Computed properties of K2CuAuI6 (I4/mmm)

K2CuAuI6 was derived from K2CuAuCl6 (I4/mmm) by replacing Cl by I.

Method
r2SCAN: meta-GGA DFT (VASP), gave the structure
HSE06: hybrid DFT (VASP), at the r2SCAN geometry
PBEsol: plane-wave DFT (VASP), relaxed for itself

Computing times, on virtual CPUs of a shared Intel Xeon server
Method | k-points | One run
r2SCAN (VASP) | 7×7×7 | not given
PBEsol (VASP) | 7×7×7 | not given
rSCAN (GPAW) | 7×7×7 | 24 min on 8 CPUs
HSE06 (VASP) | 4×4×4 | not given
One run is the wall time to compute the 10-atom cell from scratch, at fixed geometry with those k-points, plus any analysis of its bands, orbitals and charges, which differs between methods.

A machine-learned potential finds that this structure, once disturbed, distorts and gains at least 33 meV per atom. Spin-orbit coupling is left out of the properties listed below, though the crystal holds I. The formation energy's elemental references include the I2 molecule. Optical values are for the mean permittivity over polarisations, from direct transitions, broadened by 0.1 eV or more, and lack excitons, local fields and phonons. They have a k-mesh of their own (10×10×10), which can leave them a few per cent off. For HSE06 they come from the transitions of r2SCAN, all moved by the difference between the direct gaps, which can jump by a few tenths of an eV where that gap changes its k-point or its bands. The onset of absorption is not the band gap. In tests on known crystals, it was typically 23% too low in PBEsol and 8% too low in r2SCAN, but 9% too high with the hybrid HSE06. A review of the runs doubts the reflectance at 589 nm, as the result may have an error that comes from the set-up or the analysis.

Structure
{"space_group": "I4/mmm (No. 139)", "abc_angstrom": [8.14, 8.14, 11.867], "angles": [90, 90, 90], "sites": [["I", "4e", 0, 0, 0.2087], ["I", "8h", 0.2669, 0.2669, 0], ["K", "4d", 0, 0.5, 0.25], ["Cu", "2a", 0, 0, 0], ["Au", "2b", 0, 0, 0.5]]}

Stability
At 0 K, the machine-learned potential PET-MAD-S 1.6 finds it unstable, with imaginary vibration at the zone centre (down to 37i cm⁻¹).

Properties
Property | r2SCAN | HSE06 | PBEsol
Band gap (eV) | 0.67 | 1.07 | 0.49
Formation energy (eV/atom) | −0.878 | n/a | −0.800
Volume per atom (Å³) | 39.31 | n/a | 36.80
Onset of strong absorption (10 per μm), in eV | 0.85 | 1.15 | 0.76
Reflectance at 589 nm (%) | 17.7 | 34.2 | 15.8
Refractive index at 589 nm | 1.31 | 1.51 | 1.80

In r2SCAN the gap is nearly direct; the valence edge is mainly Cu d and I p; the conduction edge is mainly I p and Au d. In GPAW, PBEsol gives a band gap of 0.40 eV (while in VASP it gives 0.49 eV) and a reflectance at 589 nm of 18.0% (while in VASP it gives 15.8%).